Mg3Li2Au (P-3m1)

This crystal was modelled from MgAu (Pm-3m) by replacing 66.7% of the Au by Li in an ordered pattern.

Structure relaxed by PBEsol in the program VASP. Relaxed separately: the machine-learned potential MACE-MPA-0.

Computing times, on virtual CPUs of a shared server
Method | k-points | One run
PBEsol (VASP) | 10×10×7 | 2.4 min on 1 CPU
MACE-MPA-0 | n/a | under 1 s on 1 CPU
One run is the wall time to compute the 6-atom cell from scratch, at fixed geometry with those k-points, plus any analysis of its bands, orbitals and charges, which differs between methods.

The density of states is a broadened average over interpolated bands, and can be 20% or more from the value at the Fermi level itself.

The crystal is trigonal (P-3m1). Its primitive cell in POSCAR format:
Mg3Li2Au
1.0
-3.2792 3.2792 0
0 -3.2792 3.2792
3.3067 3.3067 3.3067
Mg Li Au
3 2 1
Direct
0 0 0.5037
0.3333 0.6667 0.8297
0.6667 0.3333 0.1667
0 0 0.9808
0.3333 0.6667 0.3525
0.6667 0.3333 0.6667

Formation energy (eV/atom): PBEsol gives −0.321, MACE-MPA-0 gives −0.317
Volume per atom (Å³): PBEsol gives 17.78, MACE-MPA-0 gives 18.18
Bulk modulus (GPa): MACE-MPA-0 gives 42
Density of states within 0.4 eV of E_F (states/eV per atom): PBEsol gives 0.34

It has no band gap in PBEsol.

At 0 K, MACE-MPA-0 finds no imaginary vibration in a supercell of 48 atoms. Its PBEsol energy of mixing from MgAu and MgLi in the Pm-3m structure is −77 meV/atom.